Relaxed structures: VS2

A uniaxial stress strained a sheet of VS2 in its plane, at right angles to a shortest lattice vector. Positive strain is tensile. The atoms and the rest of the lattice relaxed, so that the only stress is the imposed one.

A sheet of VS2, -3% uniaxial strain in its plane, at right angles to a shortest lattice vector, spin-polarized, relaxed in PBEsol (Quantum ESPRESSO):
3
Lattice="2.6238 -1.576 0 0 3.1519 0 0 0 15.9621" pbc="T T F"
S 1.743 0 6.489
V 0.886 1.576 7.981
S 1.743 0 9.473

A sheet of VS2, -1.5% uniaxial strain in its plane, at right angles to a shortest lattice vector, spin-polarized, relaxed in PBEsol (Quantum ESPRESSO):
3
Lattice="2.6644 -1.5685 0 0 3.137 0 0 0 15.9621" pbc="T T F"
S 1.773 0 6.494
V 0.894 1.568 7.981
S 1.773 0 9.468

A sheet of VS2, +1.5% uniaxial strain in its plane, at right angles to a shortest lattice vector, spin-polarized, relaxed in PBEsol (Quantum ESPRESSO):
3
Lattice="2.7455 -1.5557 0 0 3.1113 0 0 0 15.9621" pbc="T T F"
S 1.833 0 6.503
V 0.91 1.556 7.981
S 1.833 0 9.459

A sheet of VS2, +3% uniaxial strain in its plane, at right angles to a shortest lattice vector, spin-polarized, relaxed in PBEsol (Quantum ESPRESSO):
3
Lattice="2.7861 -1.5504 0 0 3.1008 0 0 0 15.9621" pbc="T T F"
S 1.862 0 6.508
V 0.919 1.55 7.981
S 1.862 0 9.454

A sheet of VS2, +3% uniaxial strain in its plane, at right angles to a shortest lattice vector, other dimensions held, spin-polarized, relaxed in PBEsol (Quantum ESPRESSO):
3
Lattice="2.7861 -1.5617 0 0 3.1234 0 0 0 15.9621" pbc="T T F"
S 1.861 0 6.511
V 0.921 1.562 7.981
S 1.861 0 9.451
